Monoclinic La8Ni2Cr2O17 from first principles

The starting structure is that of La8Ni4O17 (C2), with the Ni on one of its sites replaced by Cr.

VASP relaxed the atoms and the lattice in PBE+U, with PBE PAW potentials (O, Cr_pv, Ni_pv, La), a 520 eV cutoff, Gaussian smearing of 0.05 eV, U = 3.7 eV on Cr d, U = 6.2 eV on Ni d and 3×3×4 k-points along the computed cell's own vectors. r2SCAN was run once at that geometry, with no U, from the same starting spins. Its potential for Cr has the 3p shell in the core. The spins are collinear and spin–orbit coupling is left out, so no moment has an orbital part. An atom's moment is the part within a sphere round it, so the atoms' moments needn't add up to the cell's. In a test, such moments on V to Ni lay typically 0.2 to 0.4 μB from measured ordered moments. In a test, a search of spin orders like the one below ended with antiparallel spins for three in four known antiferromagnets, and with parallel ones for seven in eight ferromagnets.

Computing times, on virtual CPUs of a shared Intel Xeon server
Method | k-points | Work | Runs | Total CPU time
PBE+U (VASP) | 3×3×4 | 1 cell of 29 atoms, relaxed | 5 | 8.6 h
r2SCAN (VASP) | 3×3×4 | 1 cell of 29 atoms, fixed geometry | 1 | 3.6 h
A total includes any relaxation, mostly from another method's geometry, and further runs for band edges, spin states, other properties or references, whose cells and meshes can differ.

The PBE+U formation energy is against the pure elements, each relaxed by the same method but with no U on Cr or Ni. It includes the fitted corrections of Wang et al. (2021) that the Materials Project uses: −0.687 eV for each O, −1.999 eV for each Cr and −2.541 eV for each Ni. In a test on known compounds, such values lay typically 0.05 eV per atom from measured enthalpies, and over 0.18 in one case of ten. It doesn't show whether the crystal is stable against other compounds.

The crystal is monoclinic (C2). Its 29-atom cell in fractional coordinates:
a, b, c = 7.952, 7.952, 6.827 Å; α, β, γ = 106.74°, 106.74°, 89.5°
O 0.2503 0.9838 0.9745
O 0.0871 0.5235 0.3177
O 0.58 0.5763 0.3484
O 0.9229 0.4474 0.6568
O 0.504 0.7474 0.0037
O 0.7679 0.01 0.0672
O 0.1272 0.8728 0.5
O 0.7621 0.4947 0.0092
O 0.99 0.2321 0.9328
O 0.106 0.155 0.3427
O 0.845 0.894 0.6573
O 0.4765 0.9129 0.6823
O 0.0162 0.7497 0.0255
O 0.5053 0.2379 0.9908
O 0.2526 0.496 0.9963
O 0.4237 0.42 0.6516
O 0.5526 0.0771 0.3432
Cr 0.5093 0.9951 0.0127
Cr 0.0049 0.4907 0.9873
Ni 0.001 0.999 0
Ni 0.5055 0.4945 0
La 0.3216 0.8128 0.2853
La 0.1872 0.6784 0.7147
La 0.8429 0.3232 0.2811
La 0.3261 0.3185 0.2796
La 0.1959 0.1682 0.7106
La 0.6768 0.1571 0.7189
La 0.6815 0.6739 0.7204
La 0.8318 0.8041 0.2894

Spin moments in μB, in the same order of atoms:
PBE+U: 0.03 −0.01 0.04 −0.02 0.03 0.02 0.00 0.03 0.02 0.03 0.03 −0.01 0.03 0.03 0.03 0.04 −0.02 2.93 2.93 1.76 1.76 0.00 0.00 0.01 0.01 0.01 0.01 0.01 0.01
r2SCAN: 0.06 0.00 0.06 −0.01 0.06 0.06 0.00 0.06 0.06 0.06 0.06 0.00 0.06 0.06 0.06 0.06 −0.01 2.87 2.87 1.64 1.64 0.00 0.00 0.00 0.01 0.01 0.00 0.01 0.01

Net spin moment of the 29-atom cell: PBE+U gives 10.00 μB, r2SCAN gives 10.00 μB
Formation energy: PBE+U gives −3.218 eV/atom
Volume: PBE+U gives 13.60 Å³ per atom

In PBE+U the state given has parallel spins, and a gap at the computed k-points. Its spins started with sizes of 4 μB on Cr and 3 μB on Ni. The crystal was first relaxed from a start with parallel spins, and two other patterns of signs were then tried at that geometry. The first state is the one given. The nearest other had antiparallel spins that don't cancel, with a net moment of 6.00 μB for this cell, and lay 24 meV per atom of Cr or Ni above it. An order that wasn't tried may lie lower. The relaxation kept the symmetry of the atoms and their starting spins. Any distortions of under 0.02 Å were then averaged out.